Relaxed structures from a DFT study of Pt on C's site in C (Fd-3m)

They can include metastable forms and reference structures, such as a clean host or a free molecule. Learned potentials proposed many of the starting structures, and made any amorphous part.

A periodic cell (C127Pt, charge -4), relaxed in DD-RSH-CAM:
128
Lattice="7.1195 -7.1195 0 7.1195 0 7.1195 0 -7.1195 7.1195" pbc="T T T"
C 4.867 -3.977 1.323
C 3.141 -2.252 1.321
C 6.465 -5.595 1.527
C 1.544 -0.666 1.558
C 5.752 -6.643 2.25
C 3.994 -4.893 2.226
C 2.223 -3.12 2.226
C 7.592 -8.481 2.252
C 6.679 -7.56 3.107
C 4.865 -5.796 3.141
C 8.455 -5.783 3.114
C 3.109 -4.008 3.11
C 6.685 -3.979 3.137
C 1.323 -2.254 3.143
C 4.897 -2.221 3.11
C 3.142 -0.431 3.141
C 7.579 -10.234 4.004
C 9.343 -8.456 4.01
C 5.789 -8.449 4.003
C 4.002 -6.668 4
C 7.563 -6.673 4
C 2.223 -4.892 3.998
C 5.778 -4.892 4.009
C 4.001 -3.114 4.004
C 6.678 -9.345 4.892
C 4.895 -7.565 4.892
C 8.453 -7.562 4.895
C 3.142 -5.798 4.866
C 6.675 -5.785 4.893
C 10.238 -5.785 4.894
C 1.323 -3.974 4.864
C 4.897 -4.008 4.897
C 8.459 -4.002 4.891
C 3.109 -2.22 4.898
C 6.685 -2.249 4.87
C 4.865 -0.433 4.866
C 7.592 -11.986 5.755
C 5.79 -10.235 5.788
C 9.342 -10.228 5.781
C 7.563 -8.453 5.785
C 11.113 -8.455 5.782
C 4.005 -8.448 5.79
C 5.782 -6.673 5.783
C 9.342 -6.674 5.783
C 2.25 -6.642 5.752
C 4.007 -4.893 5.782
C 7.564 -4.894 5.783
C 5.778 -3.12 5.782
C 1.544 -5.563 6.449
C 6.466 -0.633 6.481
C 6.679 -11.131 6.678
C 4.895 -9.346 6.672
C 8.452 -9.342 6.676
C 3.112 -7.564 6.674
C 6.673 -7.564 6.673
C 10.232 -7.563 6.674
C 4.894 -5.785 6.674
C 8.455 -5.782 6.671
C 12.015 -5.786 6.676
C 3.141 -3.977 6.687
C 6.675 -4.004 6.674
C 10.238 -4.005 6.674
C 4.867 -2.251 6.684
C 8.456 -2.224 6.672
C 9.371 -11.982 7.531
C 12.871 -8.48 7.531
Pt 7.611 -13.793 7.564
C 5.751 -11.987 7.596
C 4.002 -10.238 7.568
C 7.563 -10.237 7.565
C 11.122 -10.229 7.559
C 2.252 -8.486 7.596
C 5.782 -8.455 7.564
C 9.342 -8.454 7.564
C 3.998 -6.674 7.564
C 7.562 -6.674 7.564
C 11.123 -6.674 7.564
C 5.782 -4.893 7.563
C 9.342 -4.894 7.563
C 7.563 -3.111 7.562
C 6.679 -2.217 8.449
C 8.456 -11.124 8.455
C 6.675 -9.344 8.453
C 10.238 -9.343 8.454
C 4.894 -7.563 8.453
C 8.455 -7.566 8.456
C 12.015 -7.562 8.452
C 3.112 -5.784 8.453
C 6.673 -5.784 8.454
C 10.232 -5.785 8.453
C 4.895 -4.002 8.455
C 8.452 -4.006 8.451
C 11.125 -12.02 9.337
C 5.779 -10.228 9.346
C 9.337 -10.234 9.338
C 12.909 -10.233 9.339
C 4.007 -8.455 9.345
C 7.564 -8.454 9.344
C 11.125 -8.448 9.338
C 5.782 -6.675 9.345
C 9.342 -6.674 9.344
C 7.563 -4.895 9.342
C 9.369 -13.826 9.375
C 7.529 -11.987 9.371
C 10.235 -11.124 10.233
C 8.459 -9.346 10.236
C 12.018 -9.342 10.232
C 6.675 -7.563 10.234
C 10.238 -7.563 10.234
C 4.895 -5.783 10.236
C 8.453 -5.786 10.232
C 6.677 -4.003 10.235
C 11.122 -13.799 11.127
C 9.337 -12.02 11.122
C 12.909 -12.018 11.124
C 7.571 -10.234 11.123
C 11.125 -10.234 11.123
C 5.778 -8.456 11.118
C 9.337 -8.448 11.124
C 7.563 -6.675 11.127
C 12.018 -11.125 12.015
C 10.235 -9.343 12.014
C 8.455 -7.565 12.013
C 6.678 -5.788 12.021
C 12.871 -13.825 12.877
C 11.125 -12.02 12.909
C 9.338 -10.233 12.909
C 7.529 -8.481 12.875

A periodic cell (C127Pt, charge -3, net moment 1 μB), relaxed in DD-RSH-CAM:
128
Lattice="7.1195 -7.1195 0 7.1195 0 7.1195 0 -7.1195 7.1195" pbc="T T T"
C 4.868 -3.98 1.323
C 3.145 -2.256 1.324
C 6.469 -5.627 1.497
C 1.555 -0.676 1.572
C 3.993 -4.892 2.226
C 2.224 -3.122 2.228
C 7.594 -8.488 2.26
C 5.744 -6.65 2.252
C 6.68 -7.563 3.109
C 4.866 -5.796 3.14
C 8.454 -5.79 3.112
C 3.109 -4.008 3.11
C 6.679 -3.986 3.133
C 1.323 -2.257 3.146
C 4.897 -2.222 3.111
C 3.147 -0.434 3.146
C 7.575 -10.234 4.004
C 5.789 -8.451 4.002
C 9.343 -8.457 4.011
C 4.006 -6.671 3.998
C 7.563 -6.675 4.002
C 2.224 -4.891 3.996
C 5.777 -4.894 4.009
C 4.001 -3.114 4.004
C 6.676 -9.345 4.893
C 4.896 -7.568 4.892
C 8.453 -7.563 4.896
C 3.147 -5.794 4.861
C 6.674 -5.785 4.894
C 10.233 -5.784 4.892
C 1.323 -3.971 4.861
C 4.897 -4.007 4.896
C 8.455 -4.003 4.893
C 3.109 -2.22 4.897
C 6.679 -2.243 4.875
C 4.866 -0.433 4.868
C 7.594 -11.979 5.747
C 2.264 -6.64 5.744
C 5.79 -10.236 5.787
C 9.343 -10.226 5.78
C 7.563 -8.453 5.785
C 11.113 -8.456 5.782
C 4.005 -8.448 5.79
C 5.782 -6.674 5.782
C 9.339 -6.673 5.783
C 4.01 -4.892 5.781
C 7.561 -4.893 5.783
C 5.777 -3.119 5.783
C 1.556 -5.552 6.435
C 6.469 -0.602 6.51
C 6.68 -11.13 6.675
C 4.897 -9.346 6.67
C 8.453 -9.342 6.674
C 3.117 -7.563 6.674
C 6.673 -7.565 6.673
C 10.229 -7.564 6.674
C 4.897 -5.785 6.674
C 8.453 -5.783 6.673
C 12.006 -5.785 6.674
C 3.145 -3.973 6.683
C 6.674 -4.003 6.674
C 10.233 -4.002 6.673
C 4.867 -2.249 6.685
C 8.454 -2.221 6.679
C 9.383 -11.976 7.529
C 12.864 -8.48 7.538
Pt 7.637 -13.794 7.564
C 5.745 -11.988 7.589
C 4.006 -10.239 7.567
C 7.563 -10.237 7.563
C 11.125 -10.228 7.561
C 2.263 -8.491 7.598
C 5.782 -8.455 7.564
C 9.34 -8.454 7.564
C 4.003 -6.674 7.564
C 7.561 -6.674 7.564
C 11.117 -6.674 7.563
C 5.782 -4.893 7.563
C 9.34 -4.893 7.563
C 7.562 -3.111 7.564
C 8.454 -11.128 8.447
C 6.674 -9.345 8.452
C 10.233 -9.346 8.454
C 4.897 -7.563 8.453
C 8.453 -7.566 8.455
C 12.006 -7.563 8.453
C 3.117 -5.784 8.453
C 6.673 -5.783 8.454
C 10.229 -5.784 8.454
C 4.897 -4.001 8.457
C 8.453 -4.006 8.453
C 6.679 -2.218 8.452
C 11.125 -12.019 9.338
C 5.777 -10.229 9.344
C 9.335 -10.238 9.339
C 12.909 -10.231 9.341
C 4.01 -8.456 9.346
C 7.561 -8.455 9.344
C 11.118 -8.451 9.341
C 5.782 -6.674 9.345
C 9.34 -6.675 9.344
C 7.563 -4.895 9.342
C 9.382 -13.827 9.383
C 7.532 -11.994 9.365
C 10.233 -11.126 10.232
C 8.455 -9.345 10.234
C 12.015 -9.343 10.233
C 6.674 -7.563 10.234
C 10.233 -7.565 10.235
C 4.896 -5.781 10.235
C 8.453 -5.785 10.231
C 6.676 -4.003 10.234
C 11.126 -13.797 11.129
C 9.335 -12.018 11.121
C 12.909 -12.017 11.125
C 7.559 -10.233 11.123
C 11.121 -10.235 11.123
C 5.777 -8.454 11.118
C 9.335 -8.449 11.127
C 7.562 -6.673 11.125
C 12.015 -11.125 12.014
C 10.234 -9.342 12.014
C 8.454 -7.558 12.016
C 6.68 -5.785 12.018
C 12.863 -13.817 12.875
C 11.118 -12.016 12.906
C 9.335 -10.23 12.907
C 7.532 -8.473 12.882

A periodic cell (C127Pt, net moment 2 μB), relaxed in DD-RSH-CAM:
128
Lattice="7.1195 -7.1195 0 7.1195 0 7.1195 0 -7.1195 7.1195" pbc="T T T"
C 4.868 -3.981 1.331
C 3.147 -2.255 1.334
C 6.484 -5.643 1.479
C 1.537 -0.653 1.547
C 3.993 -4.892 2.226
C 2.226 -3.125 2.229
C 7.587 -8.5 2.272
C 5.736 -6.663 2.26
C 6.678 -7.565 3.123
C 4.868 -5.788 3.138
C 8.453 -5.793 3.121
C 3.114 -4.006 3.112
C 6.669 -3.986 3.133
C 1.331 -2.256 3.146
C 4.898 -2.224 3.113
C 3.148 -0.444 3.146
C 7.569 -10.234 4.004
C 5.783 -8.454 4.006
C 9.346 -8.458 4.015
C 4.005 -6.672 4
C 7.561 -6.676 4.009
C 2.227 -4.89 3.992
C 5.778 -4.894 4.011
C 4.003 -3.114 4.004
C 6.676 -9.344 4.894
C 4.896 -7.564 4.894
C 8.454 -7.565 4.898
C 3.148 -5.785 4.861
C 6.674 -5.785 4.897
C 10.23 -5.784 4.894
C 1.331 -3.973 4.862
C 4.898 -4.004 4.894
C 8.452 -4.005 4.895
C 3.114 -2.222 4.896
C 6.669 -2.242 4.875
C 4.868 -0.441 4.869
C 7.587 -11.967 5.735
C 2.273 -6.65 5.736
C 5.783 -10.233 5.784
C 9.346 -10.223 5.779
C 4.006 -8.453 5.784
C 7.561 -8.454 5.785
C 11.112 -8.456 5.782
C 5.784 -6.675 5.785
C 9.339 -6.674 5.785
C 4.016 -4.89 5.779
C 7.561 -4.895 5.785
C 5.779 -3.121 5.784
C 1.537 -5.576 6.46
C 6.484 -0.585 6.529
C 6.678 -11.117 6.672
C 4.897 -9.344 6.673
C 8.454 -9.34 6.672
C 3.128 -7.562 6.675
C 6.675 -7.564 6.674
C 10.227 -7.564 6.674
C 4.9 -5.783 6.673
C 8.452 -5.784 6.674
C 11.995 -5.784 6.673
C 3.147 -3.973 6.673
C 6.674 -4.006 6.674
C 10.23 -4.004 6.674
C 4.869 -2.248 6.677
C 8.453 -2.23 6.683
C 9.391 -11.969 7.54
Pt 7.62 -13.794 7.563
C 5.737 -11.98 7.575
C 4.005 -10.238 7.565
C 7.561 -10.23 7.561
C 11.124 -10.23 7.562
C 2.272 -8.499 7.587
C 5.785 -8.454 7.563
C 9.339 -8.454 7.564
C 12.857 -8.487 7.552
C 4.011 -6.674 7.564
C 7.561 -6.674 7.564
C 11.111 -6.674 7.564
C 5.784 -4.894 7.564
C 9.339 -4.895 7.564
C 7.561 -3.118 7.566
C 8.453 -11.118 8.444
C 6.674 -9.342 8.453
C 10.23 -9.344 8.453
C 4.9 -7.565 8.454
C 8.452 -7.564 8.453
C 11.995 -7.564 8.454
C 3.128 -5.786 8.452
C 6.675 -5.784 8.453
C 10.227 -5.784 8.454
C 4.896 -4.004 8.454
C 8.454 -4.008 8.455
C 6.678 -2.231 8.455
C 11.126 -12.014 9.343
C 5.779 -10.227 9.343
C 9.338 -10.235 9.342
C 12.903 -10.235 9.343
C 4.016 -8.458 9.348
C 7.561 -8.453 9.342
C 11.114 -8.455 9.345
C 5.784 -6.673 9.343
C 9.339 -6.674 9.342
C 7.561 -4.895 9.342
C 9.392 -13.817 9.391
C 7.547 -11.992 9.367
C 10.232 -11.125 10.232
C 8.452 -9.343 10.232
C 12.013 -9.343 10.233
C 6.674 -7.563 10.23
C 10.23 -7.564 10.233
C 4.896 -5.784 10.233
C 8.454 -5.783 10.229
C 6.676 -4.004 10.233
C 11.125 -13.795 11.127
C 9.339 -12.015 11.123
C 12.903 -12.013 11.121
C 7.561 -10.234 11.123
C 11.12 -10.234 11.123
C 5.778 -8.453 11.116
C 9.339 -8.453 11.123
C 7.561 -6.672 11.118
C 12.013 -11.124 12.013
C 10.232 -9.342 12.015
C 8.453 -7.555 12.006
C 6.678 -5.783 12.005
C 12.856 -13.805 12.867
C 11.114 -12.012 12.902
C 9.338 -10.233 12.904
C 7.547 -8.476 12.879

A periodic cell (C127Pt, charge -1, net moment 1 μB), relaxed in DD-RSH-CAM:
128
Lattice="7.1195 -7.1195 0 7.1195 0 7.1195 0 -7.1195 7.1195" pbc="T T T"
C 4.883 -3.987 1.329
C 3.138 -2.258 1.337
C 6.55 -5.632 1.489
C 1.467 -0.704 1.597
C 4.004 -4.894 2.224
C 2.223 -3.131 2.234
C 7.573 -8.534 2.305
C 5.77 -6.655 2.253
C 6.674 -7.573 3.133
C 4.883 -5.79 3.131
C 8.451 -5.788 3.134
C 3.118 -4.009 3.109
C 6.681 -3.978 3.14
C 4.897 -2.223 3.112
C 3.139 -0.447 3.149
C 1.322 -2.273 3.162
C 7.565 -10.234 4.004
C 5.776 -8.452 4.013
C 9.343 -8.463 4.021
C 4.007 -6.668 3.997
C 7.559 -6.678 4.016
C 2.224 -4.885 3.986
C 5.782 -4.891 4.011
C 4.004 -3.114 4.004
C 1.322 -3.956 4.845
C 6.671 -9.341 4.896
C 4.886 -7.563 4.899
C 8.454 -7.565 4.903
C 3.139 -5.782 4.859
C 6.672 -5.786 4.9
C 10.239 -5.786 4.899
C 4.897 -4.006 4.895
C 8.455 -4.007 4.897
C 6.681 -2.251 4.867
C 3.118 -2.219 4.899
C 4.883 -0.439 4.876
C 7.573 -11.933 5.702
C 2.239 -6.633 5.723
C 5.776 -10.225 5.785
C 9.343 -10.217 5.774
C 7.559 -8.451 5.787
C 11.124 -8.454 5.784
C 3.987 -8.448 5.79
C 5.776 -6.673 5.787
C 9.344 -6.675 5.788
C 4.007 -4.888 5.777
C 7.561 -4.897 5.787
C 5.783 -3.122 5.78
C 1.467 -5.525 6.411
C 6.55 -0.597 6.519
C 6.675 -11.106 6.665
C 4.886 -9.339 6.675
C 8.454 -9.335 6.673
C 3.093 -7.554 6.683
C 6.669 -7.562 6.675
C 10.238 -7.563 6.675
C 4.887 -5.784 6.674
C 8.455 -5.785 6.675
C 12.026 -5.79 6.679
C 3.139 -3.97 6.671
C 6.671 -4.01 6.675
C 10.239 -4.01 6.676
C 4.883 -2.242 6.679
C 8.451 -2.243 6.677
C 9.358 -11.955 7.523
C 12.89 -8.482 7.545
Pt 7.734 -13.793 7.564
C 5.77 -11.985 7.582
C 4.006 -10.24 7.57
C 7.559 -10.223 7.56
C 11.126 -10.227 7.557
C 2.238 -8.512 7.604
C 5.776 -8.45 7.564
C 9.344 -8.45 7.563
C 3.988 -6.674 7.564
C 7.56 -6.674 7.564
C 11.13 -6.674 7.564
C 5.776 -4.898 7.563
C 9.344 -4.899 7.564
C 7.559 -3.125 7.567
C 8.451 -11.105 8.45
C 12.025 -7.558 8.448
C 3.093 -5.794 8.444
C 6.672 -9.338 8.452
C 10.239 -9.338 8.451
C 4.887 -7.564 8.453
C 8.455 -7.562 8.452
C 6.669 -5.786 8.452
C 10.238 -5.785 8.452
C 4.886 -4.009 8.452
C 8.454 -4.013 8.454
C 6.675 -2.242 8.462
C 11.106 -12.019 9.338
C 5.783 -10.226 9.347
C 9.342 -10.226 9.339
C 12.896 -10.243 9.342
C 4.007 -8.459 9.35
C 7.561 -8.451 9.34
C 11.129 -8.449 9.338
C 5.776 -6.675 9.34
C 9.344 -6.673 9.339
C 7.559 -4.897 9.34
C 9.358 -13.834 9.404
C 7.549 -11.973 9.385
C 10.227 -11.125 10.232
C 8.455 -9.341 10.23
C 12.013 -9.344 10.234
C 6.672 -7.562 10.227
C 10.239 -7.562 10.228
C 4.886 -5.785 10.228
C 8.454 -5.783 10.224
C 6.671 -4.007 10.231
C 11.126 -13.8 11.13
C 9.341 -12.018 11.131
C 12.896 -12.015 11.114
C 7.565 -10.234 11.123
C 11.118 -10.234 11.123
C 5.782 -8.457 11.115
C 9.342 -8.45 11.115
C 7.559 -6.671 11.112
C 12.013 -11.123 12.013
C 10.227 -9.343 12.014
C 8.451 -7.56 11.993
C 6.675 -5.776 11.994
C 12.889 -13.813 12.874
C 11.13 -12.019 12.908
C 9.341 -10.241 12.908
C 7.549 -8.495 12.862

A periodic cell (C127Pt, charge +1, atomic moments summing to 0.8 μB), relaxed in r2SCAN:
128
Lattice="7.1195 -7.1195 0 7.1195 0 7.1195 0 -7.1195 7.1195" pbc="T T T"
C 4.868 -3.972 1.343
C 3.134 -2.241 1.339
C 1.483 -0.578 1.48
C 6.503 -5.56 1.574
C 3.994 -4.89 2.232
C 2.226 -3.12 2.23
C 7.583 -8.489 2.266
C 5.745 -6.655 2.284
C 6.681 -7.561 3.136
C 8.459 -5.781 3.138
C 3.114 -4.003 3.116
C 1.338 -2.246 3.14
C 4.894 -2.221 3.112
C 3.135 -0.445 3.136
C 4.865 -5.78 3.152
C 6.677 -3.966 3.156
C 7.567 -10.234 4.005
C 5.785 -8.455 4.012
C 9.346 -8.457 4.014
C 4 -6.673 4.012
C 7.567 -6.672 4.018
C 2.226 -4.891 3.998
C 5.78 -4.888 4.023
C 4.004 -3.114 4.006
C 6.68 -9.343 4.899
C 4.898 -7.563 4.899
C 8.459 -7.564 4.902
C 3.135 -5.784 4.876
C 6.677 -5.783 4.904
C 10.24 -5.785 4.899
C 1.338 -3.982 4.872
C 4.894 -4.007 4.9
C 8.461 -4.006 4.9
C 6.677 -2.262 4.856
C 3.114 -2.225 4.896
C 4.865 -0.449 4.859
C 7.583 -11.978 5.745
C 5.786 -10.232 5.786
C 9.345 -10.227 5.782
C 4.008 -8.455 5.786
C 7.565 -8.452 5.788
C 11.113 -8.458 5.779
C 2.256 -6.666 5.751
C 5.786 -6.674 5.789
C 9.346 -6.674 5.788
C 4.009 -4.894 5.784
C 7.567 -4.896 5.789
C 5.781 -3.129 5.779
C 6.505 -0.668 6.438
C 1.484 -5.651 6.53
C 6.683 -11.11 6.679
C 4.899 -9.342 6.677
C 8.459 -9.34 6.676
C 3.128 -7.562 6.676
C 6.678 -7.563 6.677
C 10.235 -7.565 6.675
C 4.9 -5.784 6.676
C 8.459 -5.785 6.677
C 12.012 -5.79 6.68
C 3.134 -3.987 6.673
C 6.677 -4.01 6.675
C 10.239 -4.006 6.677
C 4.868 -2.256 6.668
C 8.457 -2.24 6.673
C 12.87 -8.502 7.545
Pt 7.454 -13.793 7.567
C 5.75 -11.965 7.586
C 9.372 -11.988 7.556
C 4 -10.228 7.567
C 7.567 -10.225 7.567
C 11.12 -10.239 7.564
C 2.253 -8.48 7.574
C 5.786 -8.452 7.565
C 9.346 -8.452 7.565
C 4.01 -6.674 7.565
C 7.566 -6.674 7.565
C 11.123 -6.674 7.565
C 5.786 -4.896 7.565
C 9.346 -4.896 7.565
C 7.567 -3.123 7.563
C 8.457 -11.108 8.458
C 6.677 -9.338 8.456
C 10.239 -9.342 8.454
C 4.9 -7.564 8.455
C 8.459 -7.563 8.454
C 12.012 -7.558 8.451
C 3.127 -5.786 8.454
C 6.678 -5.785 8.454
C 10.235 -5.783 8.456
C 4.899 -4.006 8.454
C 8.459 -4.008 8.455
C 6.683 -2.238 8.452
C 11.127 -12.013 9.345
C 9.349 -10.229 9.344
C 12.906 -10.236 9.344
C 4.009 -8.454 9.347
C 7.567 -8.452 9.342
C 11.128 -8.453 9.344
C 5.786 -6.674 9.342
C 9.346 -6.674 9.342
C 7.566 -4.896 9.342
C 9.375 -13.802 9.379
C 7.559 -11.953 9.411
C 5.781 -10.218 9.352
C 10.239 -11.124 10.235
C 8.461 -9.342 10.231
C 12.02 -9.343 10.234
C 6.677 -7.565 10.226
C 10.24 -7.563 10.231
C 4.898 -5.785 10.231
C 8.459 -5.784 10.229
C 6.679 -4.005 10.232
C 11.119 -13.794 11.119
C 9.35 -12.013 11.134
C 12.905 -12.012 11.119
C 7.572 -10.234 11.125
C 11.127 -10.233 11.125
C 5.78 -8.46 11.108
C 9.35 -8.455 11.116
C 7.567 -6.676 11.113
C 12.02 -11.125 12.015
C 10.239 -9.344 12.015
C 8.459 -7.567 11.993
C 6.681 -5.787 11.995
C 12.865 -13.812 12.847
C 7.559 -8.515 12.839
C 11.128 -12.014 12.907
C 9.349 -10.239 12.906
